Relaxed structures: GeSi2N4

Biaxial strain was applied to GeSi2N4 in the (100) plane. Positive strain is tensile. Indices refer to the conventional cell of the ordered crystal (P21/m). On the hexagonal axes of the simpler crystal in which Si and Ge aren't told apart, (100) is of the type {10-10}. The atoms and the rest of the lattice relaxed, so that the only stress is the imposed one.

GeSi2N4 (P21/m), -0.5% biaxial strain in the (100) plane, relaxed in PBE (VASP):
{"group": "P2_1/m", "cell": {"a": 7.78, "b": 2.968, "c": 7.801, "beta": 119.45}, "sites": [["Ge", "2e", 0.1724, 0.25, 0.7695], ["N", "2e", 0.0161, 0.75, 0.696], ["N", "2e", 0.3037, 0.75, 0.3342], ["N", "2e", 0.3362, 0.25, 0.0419], ["N", "2e", 0.3391, 0.25, 0.6635], ["Si", "2e", 0.2392, 0.25, 0.4092], ["Si", "2e", 0.4071, 0.75, 0.1797]]}

GeSi2N4 (P21/m), +0.5% biaxial strain in the (100) plane, relaxed in PBE (VASP):
{"group": "P2_1/m", "cell": {"a": 7.776, "b": 2.998, "c": 7.834, "beta": 119.55}, "sites": [["Ge", "2e", 0.4047, 0.25, 0.1733], ["N", "2e", 0.0304, 0.25, 0.6997], ["N", "2e", 0.296, 0.25, 0.339], ["N", "2e", 0.3207, 0.75, 0.0181], ["N", "2e", 0.3234, 0.75, 0.6617], ["Si", "2e", 0.1691, 0.75, 0.7639], ["Si", "2e", 0.2279, 0.75, 0.4082]]}

GeSi2N4 (P21/m), +1% biaxial strain in the (100) plane, relaxed in PBE (VASP):
{"group": "P2_1/m", "cell": {"a": 7.763, "b": 3.013, "c": 7.823, "beta": 119.12}, "sites": [["Ge", "2e", 0.4055, 0.25, 0.1737], ["N", "2e", 0.0304, 0.25, 0.7013], ["N", "2e", 0.2967, 0.25, 0.3402], ["N", "2e", 0.321, 0.75, 0.0191], ["N", "2e", 0.3229, 0.75, 0.6621], ["Si", "2e", 0.1687, 0.75, 0.7655], ["Si", "2e", 0.2281, 0.75, 0.4087]]}

GeSi2N4 (P21/m), +1% biaxial strain in the (100) plane, other dimensions held, relaxed in PBE (VASP):
{"group": "P2_1/m", "cell": {"a": 7.807, "b": 3.013, "c": 7.864, "beta": 119.48}, "sites": [["Ge", "2e", 0.4047, 0.25, 0.174], ["N", "2e", 0.0312, 0.25, 0.7004], ["N", "2e", 0.2953, 0.25, 0.3392], ["N", "2e", 0.321, 0.75, 0.0189], ["N", "2e", 0.3232, 0.75, 0.6617], ["Si", "2e", 0.1698, 0.75, 0.7649], ["Si", "2e", 0.2271, 0.75, 0.4083]]}
